Relaxed structures: CrZn3As2Cl2

One point defect at a time was put into CrZn3As2Cl2: As-on-Zn antisite (site 1 of 2); As vacancy. The perfect cell has 32 atoms. Its lattice was held, and the atoms relaxed.

A neutral As-on-Zn antisite (site 1 of 2) in CrZn3As2Cl2 (Cmm2), 32-atom cell, spin-polarized, relaxed in PBEsol:
32
Lattice="0 -8.8599 0 0 4.4299 8.0174 -8.8385 -4.4299 0" pbc="T T T"
Cl -2.423 -5.254 0.014
Cl -2.406 -9.89 0.099
Zn -4.361 -8.083 0.129
Cl -6.469 -5.434 0.076
Zn -5.02 -3.271 0.255
As -0.097 -7.697 1.255
As -8.81 -7.808 1.465
Zn -2.275 -6.966 1.929
Zn -6.629 -7.006 2.004
As -6.629 -2.366 2.004
Zn -2.145 -2.536 2.08
As -4.447 -7.808 2.544
As -4.322 -3.267 2.754
Zn -8.238 -3.271 3.753
Cl -2.013 -5.46 3.909
Cl -6.788 -5.434 3.932
Zn -0.058 -3.653 3.88
Cl -1.997 -0.824 3.995
Cr -4.391 -5.446 4.129
Cr -4.365 -0.98 4.168
Cl -6.663 -9.478 4.538
As -4.345 -3.338 5.74
As -4.396 -7.732 5.858
Zn -6.673 -6.873 5.947
Zn -2.21 -2.235 6.013
Zn -2.21 2.056 6.013
Zn -6.584 -2.443 6.079
As -0.023 1.128 6.168
As -0.074 -3.338 6.286
Cl -6.594 -5.048 7.488
Cr -0.055 -0.98 7.858
Cr -0.028 3.414 7.897

A neutral As vacancy in CrZn3As2Cl2 (Cmm2), 32-atom cell, spin-polarized, relaxed in PBEsol:
31
Lattice="0 -8.8599 0 0 4.4299 8.0174 -8.8385 -4.4299 0" pbc="T T T"
Zn -4.419 -7.987 0.011
Cl -6.442 -5.392 0.024
Cl -2.396 -5.392 0.024
Cr -8.801 -5.325 0.033
Cr -0.037 -5.325 0.033
Cl -6.561 -9.572 0.15
Cl -2.277 -9.572 0.15
As -8.775 -12.14 1.706
As -0.064 -3.28 1.706
Zn -6.647 -6.845 2.007
Zn -2.191 -6.845 2.007
As -4.419 -3.394 1.959
Zn -6.565 -2.323 1.974
Zn -2.273 -2.323 1.974
As -4.419 -7.744 2.454
Cr -4.419 -1.251 3.675
Cr -4.419 -5.318 3.83
Cl -6.764 -5.436 4.043
Cl -2.075 -5.436 4.043
Cl -6.746 -9.684 4.14
Zn -8.808 -3.533 4.105
Zn -0.031 -3.533 4.105
Cl -2.093 -0.824 4.14
As -4.419 -3.375 5.577
Zn -6.6 -2.469 6.023
Zn -2.239 -2.469 6.023
Zn -6.413 -7.147 6.137
Zn -2.425 1.713 6.137
As -8.837 -7.64 6.496
As -0.001 1.22 6.496
Zn -4.419 1.328 7.428
